Relaxed structures: HfGe3O8

The amount of N in HfGe3O8 was varied, by putting it in place of one O atom (site 1 of 3) in cells of 24 and 12 atoms. In each cell the atoms and the lattice relaxed.

N substituting for O (site 1 of 3) in HfGe3O8 (Cmmm), 6.25% N, spin-polarized, relaxed in r2SCAN (VASP):
{"group": "Imm2", "cell": {"a": 6.347, "b": 11.927, "c": 6.474}, "sites": [["Ge", "2a", 0, 0, 0.002], ["Ge", "2b", 0, 0.5, 0.9944], ["Ge", "4d", 0, 0.1212, 0.4993], ["Ge", "4d", 0, 0.377, 0.5024], ["Hf", "4d", 0, 0.2504, 0.0017], ["N", "2b", 0, 0.5, 0.3021], ["O", "2a", 0, 0, 0.3041], ["O", "2a", 0, 0, 0.6954], ["O", "2b", 0, 0.5, 0.6998], ["O", "4d", 0, 0.2482, 0.3186], ["O", "4d", 0, 0.2502, 0.6825], ["O", "8e", 0.2006, 0.1161, 0.9993], ["O", "8e", 0.2026, 0.3825, 0.999]]}

N substituting for O (site 1 of 3) in HfGe3O8 (Cmmm), 6.25% N, spin-polarized, relaxed in PBEsol (Quantum ESPRESSO):
{"group": "Imm2", "cell": {"a": 6.357, "b": 11.943, "c": 6.473}, "sites": [["Ge", "2a", 0, 0, 0.9984], ["Ge", "2b", 0, 0.5, 0.0046], ["Ge", "4d", 0, 0.1213, 0.5006], ["Ge", "4d", 0, 0.3771, 0.4981], ["Hf", "4d", 0, 0.2504, 0.9985], ["N", "2b", 0, 0.5, 0.6976], ["O", "2a", 0, 0, 0.305], ["O", "2a", 0, 0, 0.6955], ["O", "2b", 0, 0.5, 0.3002], ["O", "4d", 0, 0.2481, 0.6818], ["O", "4d", 0, 0.2503, 0.3174], ["O", "8e", 0.1999, 0.1164, 0.0011], ["O", "8e", 0.2021, 0.3821, 0.0004]]}

N substituting for O (site 1 of 3) in HfGe3O8 (Cmmm), 12.5% N, spin-polarized, relaxed in r2SCAN (VASP):
12
Lattice="-4.5456 0.0029 0 0.0882 -4.5448 0 0 0 5.979" pbc="T T T"
N -1.313 -3.17 0
O -3.154 -1.363 0
Ge -4.524 -0.018 0
O -3.55 -3.633 1.401
O -0.892 -0.924 1.401
Ge -2.236 -2.264 1.47
Hf 0.072 -4.529 2.989
O -1.39 -3.094 2.989
O -3.078 -1.437 2.989
Ge -2.236 -2.264 4.509
O -3.55 -3.633 4.578
O -0.892 -0.924 4.578

N substituting for O (site 1 of 3) in HfGe3O8 (Cmmm), 12.5% N, spin-polarized, relaxed in PBEsol (Quantum ESPRESSO):
12
Lattice="-4.5481 -0.0032 0 0.0821 -4.5474 0 0 0 5.9868" pbc="T T T"
N -1.32 -3.172 0
O -3.157 -1.368 0
Ge -4.532 -0.019 0
O -3.561 -3.642 1.407
O -0.892 -0.922 1.407
Ge -2.238 -2.27 1.471
Hf 0.069 -4.534 2.993
O -1.392 -3.1 2.993
O -3.081 -1.443 2.993
Ge -2.238 -2.27 4.515
O -3.561 -3.642 4.58
O -0.892 -0.922 4.58
